Computed properties of HfFeH (Pmma)

HfFeH was derived from TiFeH (Pmma) by replacing Ti by Zr, then replacing Zr by Hf.

We optimised the atoms and lattice with plane-wave PBEsol in VASP, keeping the symmetry. We then ran the hybrid HSE06 (our DFT code) on the result. For comparison we relaxed it with the machine-learned potential SevenNet-l3i5.

Computing times, on virtual CPUs of a shared AMD EPYC server
Method | k-points | One run
PBEsol (VASP) | 9×12×9 | not given
r2SCAN (our DFT code) | 9×12×9 | 1.7 min on 1 CPU
HSE06 (our DFT code) | 7×10×7 | 1.9 min on 8 CPUs
HISS (our DFT code) | 7×10×7 | 3.1 min on 8 CPUs
SevenNet-l3i5 | n/a | under 1 s on 1 CPU
PBEsol+DMFT (w2dynamics) | 14×10×10 | not given
One run is the wall time to compute the 6-atom cell from scratch, at fixed geometry with those k-points, plus any analysis of its bands, orbitals and charges, which differs between methods. DMFT's k-points and times are for primitive cells, which can have fewer atoms, and one run covers its bands and all the iterations of its loop.

The anisotropy is the energy with the spins across an axis, as a mean over such directions, less that with them along it. Here that axis is the orthorhombic axis of 4.59 Å. It is the spin-orbit part alone, with no dipolar or shape energy, for a perfectly ordered crystal at 0 K, from the magnetic force theorem on a finer k-mesh than the one listed (in the first method, 15×20×14). In tests on 17 metals, PBEsol gave the measured sign for 16, but came within a factor of two for only 10. HSE06 tends to make a metal's bands too wide and its moments too large, so a GGA is often nearer to measurement. Bulk HfFeH was computed with parallel spins. At its relaxed geometry under PBEsol, the lower of two antiparallel starts ends about 20 meV per magnetic atom higher, and no other order was tried.

The crystal is orthorhombic (Pmma). Its primitive cell in POSCAR format:
HfFeH
1.0
4.4753 0 0
0 3.159 0
0 0 4.5884
H Hf Fe
2 2 2
Direct
0.5 0.5 0
0 0.5 0
0.75 0 0.2582
0.25 0 0.7418
0.75 0.5 0.7176
0.25 0.5 0.2824

Formation energy (eV/atom): PBEsol gives −0.375, SevenNet-l3i5 gives −0.362
Spin moment per atom (μB): PBEsol gives 0.31, HSE06 gives 0.33
Volume per atom (Å³): PBEsol gives 10.81, SevenNet-l3i5 gives 10.90
Magnetocrystalline anisotropy (positive for an easy axis), in meV/atom: PBEsol gives −0.024

It has no band gap in PBEsol, and the states at the Fermi level are mainly Fe d and Hf d. It has none in HSE06 or HISS either. Dynamical mean-field theory (PBEsol+DMFT in w2dynamics; U = 6.6 eV and J = 0.82 eV on Fe d) describes the paramagnet at 600 K. Such results depend on U and J. The paramagnet is a metal whose quasiparticles are damped, so its mass enhancement is rough. It has a mass enhancement of 2.1 and no large unscreened d moment.

At 0 K, PBEsol in our DFT code finds no imaginary vibration at the zone centre.